Relaxed structures: Fe4Co2PdNi

In Fe4Co2PdNi, every Fe atom was replaced by Mn, Ru, Sn or Pt. Each began in the structure of Fe4Co2PdNi, and the atoms and the lattice relaxed within its symmetry.

Fe4Co2PdNi (Amm2), spin-polarized, unstable to distortion according to a learned potential, relaxed in r2SCAN (doubtful: it relaxed to a cell whose proportions differ from the given one's by over 8%):
{"group": "Amm2", "cell": {"a": 4.048, "b": 5.848, "c": 8.198}, "sites": [["Co", "2a", 0, 0, 0.9974], ["Co", "2b", 0.5, 0, 0.7457], ["Fe", "4d", 0, 0.2497, 0.2454], ["Fe", "4e", 0.5, 0.2264, 0.0011], ["Ni", "2b", 0.5, 0, 0.2701], ["Pd", "2a", 0, 0, 0.4939]]}

Mn4Co2PdNi (Amm2), spin-polarized, relaxed in r2SCAN:
{"group": "Amm2", "cell": {"a": 4.139, "b": 5.916, "c": 8.309}, "sites": [["Co", "2a", 0, 0, 0.0021], ["Co", "2b", 0.5, 0, 0.7477], ["Mn", "4d", 0, 0.2461, 0.7509], ["Mn", "4e", 0.5, 0.2347, 0.9992], ["Ni", "2b", 0.5, 0, 0.2514], ["Pd", "2a", 0, 0, 0.4985]]}

Pt4Co2PdNi (Amm2), spin-polarized, relaxed in r2SCAN:
{"group": "Amm2", "cell": {"a": 4.394, "b": 5.48, "c": 9.236}, "sites": [["Co", "2a", 0, 0, 0.9617], ["Co", "2b", 0.5, 0, 0.7891], ["Ni", "2b", 0.5, 0, 0.2844], ["Pd", "2a", 0, 0, 0.4634], ["Pt", "4d", 0, 0.2489, 0.2163], ["Pt", "4e", 0.5, 0.2453, 0.0344]]}

Ru4Co2PdNi (Amm2), held on the lattice of Fe4Co2PdNi, spin-polarized, relaxed in PBEsol:
{"group": "Amm2", "cell": {"a": 4.122, "b": 5.28, "c": 8.5}, "sites": [["Co", "2a", 0, 0, 0.9543], ["Co", "2b", 0.5, 0, 0.7915], ["Ni", "2b", 0.5, 0, 0.2918], ["Pd", "2a", 0, 0, 0.4591], ["Ru", "4d", 0, 0.2483, 0.2117], ["Ru", "4e", 0.5, 0.2387, 0.04]]}

Ru4Co2PdNi (Amm2), held on the lattice of Fe4Co2PdNi, spin-polarized, relaxed in r2SCAN (doubtful):
{"group": "Amm2", "cell": {"a": 4.087, "b": 5.7, "c": 8.324}, "sites": [["Co", "2a", 0, 0, 0.9528], ["Co", "2b", 0.5, 0, 0.7739], ["Ni", "2b", 0.5, 0, 0.2956], ["Pd", "2a", 0, 0, 0.4745], ["Ru", "4d", 0, 0.233, 0.2165], ["Ru", "4e", 0.5, 0.2246, 0.035]]}
